Relaxed structures: AgCuHgSiSe4

In AgCuHgSiSe4, one Hg atom in 4 was replaced by Ga, Cd or In. All runs used one cell of 32 atoms, in which the atoms and the lattice relaxed.

AgCuHgSiSe4 (I-4), relaxed in r2SCAN+D3(BJ)-ATM:
{"group": "I-4", "cell": {"a": 5.845, "c": 11.133}, "sites": [["Ag", "2a", 0, 0, 0], ["Cu", "2b", 0, 0, 0.5], ["Hg", "2d", 0, 0.5, 0.75], ["Se", "8g", 0.2037, 0.2637, 0.3752], ["Si", "2c", 0, 0.5, 0.25]]}

Ga substituting for Hg in AgCuHgSiSe4 (I-4), 1 in 4, relaxed in r2SCAN:
{"group": "I-4", "cell": {"a": 8.305, "c": 22.249}, "sites": [["Ag", "8g", 0.2461, 0.2517, 0.6253], ["Cu", "8g", 0.2459, 0.7477, 0.6261], ["Ga", "2d", 0, 0.5, 0.75], ["Hg", "2a", 0, 0, 0], ["Hg", "2b", 0, 0, 0.5], ["Hg", "2c", 0, 0.5, 0.25], ["Se", "8g", 0.0155, 0.7734, 0.6908], ["Se", "8g", 0.0157, 0.78, 0.1866], ["Se", "8g", 0.0166, 0.2789, 0.4361], ["Se", "8g", 0.0167, 0.2814, 0.9383], ["Si", "4e", 0, 0, 0.2487], ["Si", "4f", 0, 0.5, 0.0015]]}

Ga substituting for Hg in AgCuHgSiSe4 (I-4), 1 in 4, relaxed in PBEsol:
{"group": "I-4", "cell": {"a": 8.251, "c": 21.965}, "sites": [["Ag", "8g", 0.2461, 0.2522, 0.6254], ["Cu", "8g", 0.2456, 0.7472, 0.626], ["Ga", "2d", 0, 0.5, 0.75], ["Hg", "2a", 0, 0, 0], ["Hg", "2b", 0, 0, 0.5], ["Hg", "2c", 0, 0.5, 0.25], ["Se", "8g", 0.0146, 0.7698, 0.69], ["Se", "8g", 0.0149, 0.7775, 0.1855], ["Se", "8g", 0.0154, 0.2797, 0.9375], ["Se", "8g", 0.0155, 0.2766, 0.4348], ["Si", "4e", 0, 0, 0.2483], ["Si", "4f", 0, 0.5, 0.0019]]}

Ga substituting for Hg in AgCuHgSiSe4 (I-4), 1 in 4, relaxed in r2SCAN+D3(BJ)-ATM:
{"group": "I-4", "cell": {"a": 8.271, "c": 22.122}, "sites": [["Ag", "8g", 0.2458, 0.252, 0.6252], ["Cu", "8g", 0.2455, 0.7475, 0.6262], ["Ga", "2d", 0, 0.5, 0.75], ["Hg", "2a", 0, 0, 0], ["Hg", "2b", 0, 0, 0.5], ["Hg", "2c", 0, 0.5, 0.25], ["Se", "8g", 0.0154, 0.7722, 0.6909], ["Se", "8g", 0.0156, 0.7796, 0.1864], ["Se", "8g", 0.0167, 0.2785, 0.4359], ["Se", "8g", 0.0167, 0.2812, 0.9383], ["Si", "4e", 0, 0, 0.2486], ["Si", "4f", 0, 0.5, 0.0017]]}

Cd substituting for Hg in AgCuHgSiSe4 (I-4), 1 in 4, relaxed in r2SCAN:
{"group": "I-4", "cell": {"a": 8.287, "c": 22.423}, "sites": [["Ag", "8g", 0.2489, 0.2498, 0.625], ["Cd", "2d", 0, 0.5, 0.75], ["Cu", "8g", 0.2491, 0.25, 0.8749], ["Hg", "2a", 0, 0, 0], ["Hg", "2b", 0, 0, 0.5], ["Hg", "2c", 0, 0.5, 0.25], ["Se", "8g", 0.0159, 0.7802, 0.1874], ["Se", "8g", 0.0161, 0.2804, 0.9377], ["Se", "8g", 0.0165, 0.7787, 0.6884], ["Se", "8g", 0.0166, 0.2801, 0.4374], ["Si", "4e", 0, 0, 0.2499], ["Si", "4f", 0, 0.5, 0.0002]]}

Cd substituting for Hg in AgCuHgSiSe4 (I-4), 1 in 4, relaxed in PBEsol:
{"group": "I-4", "cell": {"a": 8.226, "c": 22.2}, "sites": [["Ag", "8g", 0.2489, 0.2501, 0.6252], ["Cd", "2d", 0, 0.5, 0.75], ["Cu", "8g", 0.2494, 0.2501, 0.875], ["Hg", "2a", 0, 0, 0], ["Hg", "2b", 0, 0, 0.5], ["Hg", "2c", 0, 0.5, 0.25], ["Se", "8g", 0.015, 0.7779, 0.1864], ["Se", "8g", 0.0151, 0.2782, 0.9367], ["Se", "8g", 0.0153, 0.2778, 0.4364], ["Se", "8g", 0.0157, 0.7766, 0.6873], ["Si", "4e", 0, 0, 0.2498], ["Si", "4f", 0, 0.5, 0.0003]]}

Cd substituting for Hg in AgCuHgSiSe4 (I-4), 1 in 4, relaxed in r2SCAN+D3(BJ)-ATM:
{"group": "I-4", "cell": {"a": 8.254, "c": 22.297}, "sites": [["Ag", "8g", 0.2488, 0.2498, 0.6251], ["Cd", "2d", 0, 0.5, 0.75], ["Cu", "8g", 0.2492, 0.25, 0.8749], ["Hg", "2a", 0, 0, 0], ["Hg", "2b", 0, 0, 0.5], ["Hg", "2c", 0, 0.5, 0.25], ["Se", "8g", 0.0158, 0.7799, 0.1873], ["Se", "8g", 0.016, 0.2801, 0.9376], ["Se", "8g", 0.0165, 0.2797, 0.4373], ["Se", "8g", 0.0165, 0.7784, 0.6883], ["Si", "4e", 0, 0, 0.2499], ["Si", "4f", 0, 0.5, 0.0002]]}

In substituting for Hg in AgCuHgSiSe4 (I-4), 1 in 4, spin-polarized, relaxed in r2SCAN:
{"group": "I-4", "cell": {"a": 8.397, "c": 22.025}, "sites": [["Ag", "8g", 0.2489, 0.2494, 0.124], ["Cu", "8g", 0.2487, 0.2497, 0.8755], ["Hg", "2a", 0, 0, 0], ["Hg", "2b", 0, 0, 0.5], ["Hg", "2c", 0, 0.5, 0.25], ["In", "2d", 0, 0.5, 0.75], ["Se", "8g", 0.0158, 0.7827, 0.6868], ["Se", "8g", 0.0161, 0.2819, 0.9376], ["Se", "8g", 0.0163, 0.781, 0.1871], ["Se", "8g", 0.0166, 0.2813, 0.437], ["Si", "4e", 0, 0, 0.249], ["Si", "4f", 0, 0.5, 0.0004]]}

In substituting for Hg in AgCuHgSiSe4 (I-4), 1 in 4, spin-polarized, relaxed in PBEsol:
{"group": "I-4", "cell": {"a": 8.336, "c": 21.781}, "sites": [["Ag", "8g", 0.249, 0.7509, 0.8755], ["Cu", "8g", 0.2489, 0.2496, 0.8756], ["Hg", "2a", 0, 0, 0], ["Hg", "2b", 0, 0, 0.5], ["Hg", "2c", 0, 0.5, 0.25], ["In", "2d", 0, 0.5, 0.75], ["Se", "8g", 0.0149, 0.2795, 0.9366], ["Se", "8g", 0.015, 0.2788, 0.4361], ["Se", "8g", 0.0151, 0.781, 0.6856], ["Se", "8g", 0.0154, 0.7783, 0.1861], ["Si", "4e", 0, 0, 0.249], ["Si", "4f", 0, 0.5, 0.0004]]}

In substituting for Hg in AgCuHgSiSe4 (I-4), 1 in 4, spin-polarized, relaxed in r2SCAN+D3(BJ)-ATM:
{"group": "I-4", "cell": {"a": 8.368, "c": 21.876}, "sites": [["Ag", "8g", 0.249, 0.2493, 0.1241], ["Cu", "8g", 0.2487, 0.2499, 0.8754], ["Hg", "2a", 0, 0, 0], ["Hg", "2b", 0, 0, 0.5], ["Hg", "2c", 0, 0.5, 0.25], ["In", "2d", 0, 0.5, 0.75], ["Se", "8g", 0.0157, 0.7821, 0.6868], ["Se", "8g", 0.0161, 0.2816, 0.9375], ["Se", "8g", 0.0162, 0.7806, 0.1868], ["Se", "8g", 0.0165, 0.2808, 0.4368], ["Si", "4e", 0, 0, 0.2488], ["Si", "4f", 0, 0.5, 0.0005]]}
